Relaxed structures: MgZnO2

Biaxial strain was applied to MgZnO2 in the (0001) plane. Positive strain is tensile. The atoms and the rest of the lattice relaxed, so that the only stress is the imposed one.

MgZnO2 (P3m1), -0.8% biaxial strain in the (0001) plane, relaxed in PBE (VASP):
{"group": "P3m1", "cell": {"a": 3.272, "c": 15.768}, "sites": [["Mg", "1a", 0, 0, 0.0015], ["Mg", "1a", 0, 0, 0.6686], ["Mg", "1b", "1/3", "2/3", 0.167], ["O", "1a", 0, 0, 0.2037], ["O", "1a", 0, 0, 0.5418], ["O", "1a", 0, 0, 0.8748], ["O", "1b", "1/3", "2/3", 0.0406], ["O", "1b", "1/3", "2/3", 0.3721], ["O", "1b", "1/3", "2/3", 0.7055], ["Zn", "1a", 0, 0, 0.3311], ["Zn", "1b", "1/3", "2/3", 0.4999], ["Zn", "1b", "1/3", "2/3", 0.8327]]}

MgZnO2 (P3m1), +0.8% biaxial strain in the (0001) plane, relaxed in PBE (VASP):
{"group": "P3m1", "cell": {"a": 3.325, "c": 15.511}, "sites": [["Mg", "1a", 0, 0, 0.0027], ["Mg", "1a", 0, 0, 0.6699], ["Mg", "1b", "1/3", "2/3", 0.1684], ["O", "1a", 0, 0, 0.2024], ["O", "1a", 0, 0, 0.5404], ["O", "1a", 0, 0, 0.8734], ["O", "1b", "1/3", "2/3", 0.0395], ["O", "1b", "1/3", "2/3", 0.3706], ["O", "1b", "1/3", "2/3", 0.7043], ["Zn", "1a", 0, 0, 0.3325], ["Zn", "1b", "1/3", "2/3", 0.5012], ["Zn", "1b", "1/3", "2/3", 0.8342]]}

MgZnO2 (P3m1), +1.6% biaxial strain in the (0001) plane, relaxed in PBE (VASP):
{"group": "P3m1", "cell": {"a": 3.351, "c": 15.37}, "sites": [["Mg", "1a", 0, 0, 0.0034], ["Mg", "1a", 0, 0, 0.6706], ["Mg", "1b", "1/3", "2/3", 0.1691], ["O", "1a", 0, 0, 0.2017], ["O", "1a", 0, 0, 0.5396], ["O", "1a", 0, 0, 0.8726], ["O", "1b", "1/3", "2/3", 0.0389], ["O", "1b", "1/3", "2/3", 0.3697], ["O", "1b", "1/3", "2/3", 0.7037], ["Zn", "1a", 0, 0, 0.3332], ["Zn", "1b", "1/3", "2/3", 0.5019], ["Zn", "1b", "1/3", "2/3", 0.8349]]}

MgZnO2 (P3m1), +1.6% biaxial strain in the (0001) plane, other dimensions held, relaxed in PBE (VASP):
{"group": "P3m1", "cell": {"a": 3.351, "c": 15.643}, "sites": [["Mg", "1a", 0, 0, 0.0026], ["Mg", "1a", 0, 0, 0.6697], ["Mg", "1b", "1/3", "2/3", 0.1684], ["O", "1a", 0, 0, 0.2027], ["O", "1a", 0, 0, 0.5403], ["O", "1a", 0, 0, 0.8733], ["O", "1b", "1/3", "2/3", 0.0396], ["O", "1b", "1/3", "2/3", 0.3707], ["O", "1b", "1/3", "2/3", 0.7045], ["Zn", "1a", 0, 0, 0.3325], ["Zn", "1b", "1/3", "2/3", 0.501], ["Zn", "1b", "1/3", "2/3", 0.834]]}
